Relaxed structures: Zr5Pb3S

In Zr5Pb3S, one S atom in 4 was replaced by B, P or Se. All runs used one cell of 36 atoms, in which the atoms and the lattice relaxed.

Zr5Pb3S (P63/mcm), relaxed in r2SCAN (VASP):
{"group": "P6_3/mcm", "cell": {"a": 8.65, "c": 6.059}, "sites": [["Pb", "6g", 0, 0.3987, 0.75], ["S", "2b", 0, 0, 0], ["Zr", "4d", "1/3", "2/3", 0], ["Zr", "6g", 0, 0.2498, 0.25]]}

Zr5Pb3S (P63/mcm), relaxed in PBEsol (VASP):
{"group": "P6_3/mcm", "cell": {"a": 8.564, "c": 6.002}, "sites": [["Pb", "6g", 0, 0.3991, 0.75], ["S", "2b", 0, 0, 0], ["Zr", "4d", "1/3", "2/3", 0], ["Zr", "6g", 0, 0.2471, 0.25]]}

B substituting for S in Zr5Pb3S (P63/mcm), 1 in 4, relaxed in r2SCAN (VASP):
{"group": "P-31m", "cell": {"a": 8.64, "c": 12.092}, "sites": [["B", "1a", 0, 0, 0], ["Pb", "6k", 0, 0.3978, 0.3751], ["Pb", "6k", 0, 0.403, 0.8739], ["S", "1b", 0, 0, 0.5], ["S", "2e", 0, 0, 0.2475], ["Zr", "2c", "1/3", "2/3", 0], ["Zr", "2d", "1/3", "2/3", 0.5], ["Zr", "4h", "1/3", "2/3", 0.252], ["Zr", "6k", 0, 0.2349, 0.1124], ["Zr", "6k", 0, 0.2484, 0.6271]]}

B substituting for S in Zr5Pb3S (P63/mcm), 1 in 4, relaxed in PBEsol (VASP):
{"group": "P-31m", "cell": {"a": 8.564, "c": 11.934}, "sites": [["B", "1a", 0, 0, 0], ["Pb", "6k", 0, 0.3982, 0.375], ["Pb", "6k", 0, 0.4024, 0.8742], ["S", "1b", 0, 0, 0.5], ["S", "2e", 0, 0, 0.2467], ["Zr", "2c", "1/3", "2/3", 0], ["Zr", "2d", "1/3", "2/3", 0.5], ["Zr", "4h", "1/3", "2/3", 0.2516], ["Zr", "6k", 0, 0.2357, 0.1136], ["Zr", "6k", 0, 0.2466, 0.6274]]}

P substituting for S in Zr5Pb3S (P63/mcm), 1 in 4, relaxed in r2SCAN (VASP):
{"group": "P-31m", "cell": {"a": 8.658, "c": 12.123}, "sites": [["P", "1a", 0, 0, 0], ["Pb", "6k", 0, 0.3985, 0.3749], ["Pb", "6k", 0, 0.3995, 0.8751], ["S", "1b", 0, 0, 0.5], ["S", "2e", 0, 0, 0.251], ["Zr", "2c", "1/3", "2/3", 0], ["Zr", "2d", "1/3", "2/3", 0.5], ["Zr", "4h", "1/3", "2/3", 0.2505], ["Zr", "6k", 0, 0.2476, 0.1243], ["Zr", "6k", 0, 0.2497, 0.6251]]}

P substituting for S in Zr5Pb3S (P63/mcm), 1 in 4, relaxed in PBEsol (VASP):
{"group": "P-31m", "cell": {"a": 8.576, "c": 11.99}, "sites": [["P", "1a", 0, 0, 0], ["Pb", "6k", 0, 0.3989, 0.375], ["Pb", "6k", 0, 0.3993, 0.8753], ["S", "1b", 0, 0, 0.5], ["S", "2e", 0, 0, 0.2506], ["Zr", "2c", "1/3", "2/3", 0], ["Zr", "2d", "1/3", "2/3", 0.5], ["Zr", "4h", "1/3", "2/3", 0.2504], ["Zr", "6k", 0, 0.2467, 0.125], ["Zr", "6k", 0, 0.2475, 0.6252]]}

Se substituting for S in Zr5Pb3S (P63/mcm), 1 in 4, relaxed in r2SCAN (VASP):
{"group": "P-31m", "cell": {"a": 8.666, "c": 12.154}, "sites": [["Pb", "6k", 0, 0.3965, 0.8758], ["Pb", "6k", 0, 0.3993, 0.3756], ["S", "1b", 0, 0, 0.5], ["S", "2e", 0, 0, 0.2516], ["Se", "1a", 0, 0, 0], ["Zr", "2c", "1/3", "2/3", 0], ["Zr", "2d", "1/3", "2/3", 0.5], ["Zr", "4h", "1/3", "2/3", 0.2499], ["Zr", "6k", 0, 0.2499, 0.6248], ["Zr", "6k", 0, 0.2553, 0.1309]]}

Se substituting for S in Zr5Pb3S (P63/mcm), 1 in 4, relaxed in PBEsol (VASP):
{"group": "P-31m", "cell": {"a": 8.581, "c": 12.029}, "sites": [["Pb", "6k", 0, 0.3968, 0.8757], ["Pb", "6k", 0, 0.3997, 0.3756], ["S", "1b", 0, 0, 0.5], ["S", "2e", 0, 0, 0.2513], ["Se", "1a", 0, 0, 0], ["Zr", "2c", "1/3", "2/3", 0], ["Zr", "2d", "1/3", "2/3", 0.5], ["Zr", "4h", "1/3", "2/3", 0.2499], ["Zr", "6k", 0, 0.2476, 0.6247], ["Zr", "6k", 0, 0.2534, 0.131]]}
